Relaxed structures: Sr2Au4AgSn3

Biaxial strain was applied to Sr2Au4AgSn3 in the (001) plane. Positive strain is tensile. The atoms and the rest of the lattice relaxed, so that the only stress is the imposed one.

Sr2Au4AgSn3 (P-4m2), relaxed in HSE06:
{"group": "P-4m2", "cell": {"a": 4.729, "c": 11.062}, "sites": [["Ag", "1a", 0, 0, 0], ["Au", "1c", 0.5, 0.5, 0.5], ["Au", "1d", 0, 0, 0.5], ["Au", "2g", 0, 0.5, 0.8701], ["Sn", "1b", 0.5, 0.5, 0], ["Sn", "2g", 0, 0.5, 0.6297], ["Sr", "2g", 0, 0.5, 0.2533]]}

Sr2Au4AgSn3 (P-4m2), -1% biaxial strain in the (001) plane, relaxed in r2SCAN:
{"group": "P-4m2", "cell": {"a": 4.683, "c": 11.129}, "sites": [["Ag", "1a", 0, 0, 0], ["Au", "1c", 0.5, 0.5, 0.5], ["Au", "1d", 0, 0, 0.5], ["Au", "2g", 0, 0.5, 0.8688], ["Sn", "1b", 0.5, 0.5, 0], ["Sn", "2g", 0, 0.5, 0.6299], ["Sr", "2g", 0, 0.5, 0.2525]]}

Sr2Au4AgSn3 (P-4m2), -1% biaxial strain in the (001) plane, relaxed in PBEsol:
{"group": "P-4m2", "cell": {"a": 4.63, "c": 11.102}, "sites": [["Ag", "1a", 0, 0, 0], ["Au", "1c", 0.5, 0.5, 0.5], ["Au", "1d", 0, 0, 0.5], ["Au", "2g", 0, 0.5, 0.8684], ["Sn", "1b", 0.5, 0.5, 0], ["Sn", "2g", 0, 0.5, 0.6306], ["Sr", "2g", 0, 0.5, 0.2506]]}

Sr2Au4AgSn3 (P-4m2), -1% biaxial strain in the (001) plane, relaxed in HSE06:
{"group": "P-4m2", "cell": {"a": 4.682, "c": 11.192}, "sites": [["Ag", "1a", 0, 0, 0], ["Au", "1c", 0.5, 0.5, 0.5], ["Au", "1d", 0, 0, 0.5], ["Au", "2g", 0, 0.5, 0.8679], ["Sn", "1b", 0.5, 0.5, 0], ["Sn", "2g", 0, 0.5, 0.6302], ["Sr", "2g", 0, 0.5, 0.2525]]}

Sr2Au4AgSn3 (P-4m2), +1% biaxial strain in the (001) plane, relaxed in r2SCAN:
{"group": "P-4m2", "cell": {"a": 4.778, "c": 10.865}, "sites": [["Ag", "1a", 0, 0, 0], ["Au", "1c", 0.5, 0.5, 0.5], ["Au", "1d", 0, 0, 0.5], ["Au", "2g", 0, 0.5, 0.8736], ["Sn", "1b", 0.5, 0.5, 0], ["Sn", "2g", 0, 0.5, 0.629], ["Sr", "2g", 0, 0.5, 0.2539]]}

Sr2Au4AgSn3 (P-4m2), +1% biaxial strain in the (001) plane, relaxed in PBEsol:
{"group": "P-4m2", "cell": {"a": 4.724, "c": 10.824}, "sites": [["Ag", "1a", 0, 0, 0], ["Au", "1c", 0.5, 0.5, 0.5], ["Au", "1d", 0, 0, 0.5], ["Au", "2g", 0, 0.5, 0.8731], ["Sn", "1b", 0.5, 0.5, 0], ["Sn", "2g", 0, 0.5, 0.6294], ["Sr", "2g", 0, 0.5, 0.2523]]}

Sr2Au4AgSn3 (P-4m2), +1% biaxial strain in the (001) plane, relaxed in HSE06:
{"group": "P-4m2", "cell": {"a": 4.776, "c": 10.929}, "sites": [["Ag", "1a", 0, 0, 0], ["Au", "1c", 0.5, 0.5, 0.5], ["Au", "1d", 0, 0, 0.5], ["Au", "2g", 0, 0.5, 0.8724], ["Sn", "1b", 0.5, 0.5, 0], ["Sn", "2g", 0, 0.5, 0.629], ["Sr", "2g", 0, 0.5, 0.2544]]}

Sr2Au4AgSn3 (P-4m2), +2% biaxial strain in the (001) plane, relaxed in r2SCAN:
{"group": "P-4m2", "cell": {"a": 4.825, "c": 10.739}, "sites": [["Ag", "1a", 0, 0, 0], ["Au", "1c", 0.5, 0.5, 0.5], ["Au", "1d", 0, 0, 0.5], ["Au", "2g", 0, 0.5, 0.8761], ["Sn", "1b", 0.5, 0.5, 0], ["Sn", "2g", 0, 0.5, 0.6283], ["Sr", "2g", 0, 0.5, 0.2546]]}

Sr2Au4AgSn3 (P-4m2), +2% biaxial strain in the (001) plane, relaxed in PBEsol:
{"group": "P-4m2", "cell": {"a": 4.771, "c": 10.692}, "sites": [["Ag", "1a", 0, 0, 0], ["Au", "1c", 0.5, 0.5, 0.5], ["Au", "1d", 0, 0, 0.5], ["Au", "2g", 0, 0.5, 0.8756], ["Sn", "1b", 0.5, 0.5, 0], ["Sn", "2g", 0, 0.5, 0.6287], ["Sr", "2g", 0, 0.5, 0.2529]]}

Sr2Au4AgSn3 (P-4m2), +2% biaxial strain in the (001) plane, relaxed in HSE06:
{"group": "P-4m2", "cell": {"a": 4.824, "c": 10.807}, "sites": [["Ag", "1a", 0, 0, 0], ["Au", "1c", 0.5, 0.5, 0.5], ["Au", "1d", 0, 0, 0.5], ["Au", "2g", 0, 0.5, 0.8748], ["Sn", "1b", 0.5, 0.5, 0], ["Sn", "2g", 0, 0.5, 0.6284], ["Sr", "2g", 0, 0.5, 0.255]]}

Sr2Au4AgSn3 (P-4m2), +2% biaxial strain in the (001) plane, other dimensions held, relaxed in r2SCAN:
{"group": "P-4m2", "cell": {"a": 4.825, "c": 10.995}, "sites": [["Ag", "1a", 0, 0, 0], ["Au", "1c", 0.5, 0.5, 0.5], ["Au", "1d", 0, 0, 0.5], ["Au", "2g", 0, 0.5, 0.8734], ["Sn", "1b", 0.5, 0.5, 0], ["Sn", "2g", 0, 0.5, 0.6283], ["Sr", "2g", 0, 0.5, 0.2549]]}

Sr2Au4AgSn3 (P-4m2), +2% biaxial strain in the (001) plane, other dimensions held, relaxed in PBEsol:
{"group": "P-4m2", "cell": {"a": 4.771, "c": 10.963}, "sites": [["Ag", "1a", 0, 0, 0], ["Au", "1c", 0.5, 0.5, 0.5], ["Au", "1d", 0, 0, 0.5], ["Au", "2g", 0, 0.5, 0.8728], ["Sn", "1b", 0.5, 0.5, 0], ["Sn", "2g", 0, 0.5, 0.6287], ["Sr", "2g", 0, 0.5, 0.2531]]}

Sr2Au4AgSn3 (P-4m2), +2% biaxial strain in the (001) plane, other dimensions held, relaxed in HSE06:
{"group": "P-4m2", "cell": {"a": 4.824, "c": 11.061}, "sites": [["Ag", "1a", 0, 0, 0], ["Au", "1c", 0.5, 0.5, 0.5], ["Au", "1d", 0, 0, 0.5], ["Au", "2g", 0, 0.5, 0.872], ["Sn", "1b", 0.5, 0.5, 0], ["Sn", "2g", 0, 0.5, 0.6282], ["Sr", "2g", 0, 0.5, 0.2555]]}
